Relaxed structures: NaBi

In NaBi, one Na atom in 16 was replaced by Ti or Zr. All runs used one cell of 32 atoms, in which the atoms and the lattice relaxed.

Ti substituting for Na in NaBi (P4/mmm), 1 in 16, spin-polarized, relaxed in PBE:
{"group": "I4/mmm", "cell": {"a": 14.005, "c": 9.504}, "sites": [["Bi", "16k", 0.119, 0.381, 0.25], ["Bi", "16m", 0.1156, 0.1156, 0.2314], ["Na", "2b", 0, 0, 0.5], ["Na", "4c", 0, 0.5, 0], ["Na", "8h", 0.2484, 0.2484, 0.5], ["Na", "8i", 0, 0.2579, 0], ["Na", "8j", 0, 0.2511, 0.5], ["Ti", "2a", 0, 0, 0]]}

Ti substituting for Na in NaBi (P4/mmm), 1 in 16, spin-polarized, relaxed in r2SCAN:
{"group": "I4/mmm", "cell": {"a": 13.837, "c": 9.504}, "sites": [["Bi", "16k", 0.1184, 0.3816, 0.25], ["Bi", "16m", 0.1157, 0.1157, 0.2373], ["Na", "2b", 0, 0, 0.5], ["Na", "4c", 0, 0.5, 0], ["Na", "8h", 0.2495, 0.2495, 0.5], ["Na", "8i", 0, 0.2547, 0], ["Na", "8j", 0, 0.2511, 0.5], ["Ti", "2a", 0, 0, 0]]}

Zr substituting for Na in NaBi (P4/mmm), 1 in 16, relaxed in PBE:
{"group": "I4/mmm", "cell": {"a": 14.025, "c": 9.515}, "sites": [["Bi", "16k", 0.1196, 0.3804, 0.25], ["Bi", "16m", 0.1174, 0.1174, 0.234], ["Na", "2b", 0, 0, 0.5], ["Na", "4c", 0, 0.5, 0], ["Na", "8h", 0.2484, 0.2484, 0.5], ["Na", "8i", 0, 0.2606, 0], ["Na", "8j", 0, 0.2525, 0.5], ["Zr", "2a", 0, 0, 0]]}

Zr substituting for Na in NaBi (P4/mmm), 1 in 16, relaxed in r2SCAN:
{"group": "I4/mmm", "cell": {"a": 13.918, "c": 9.429}, "sites": [["Bi", "16k", 0.119, 0.381, 0.25], ["Bi", "16m", 0.1172, 0.1172, 0.2358], ["Na", "2b", 0, 0, 0.5], ["Na", "4c", 0, 0.5, 0], ["Na", "8h", 0.2488, 0.2488, 0.5], ["Na", "8i", 0, 0.2611, 0], ["Na", "8j", 0, 0.253, 0.5], ["Zr", "2a", 0, 0, 0]]}
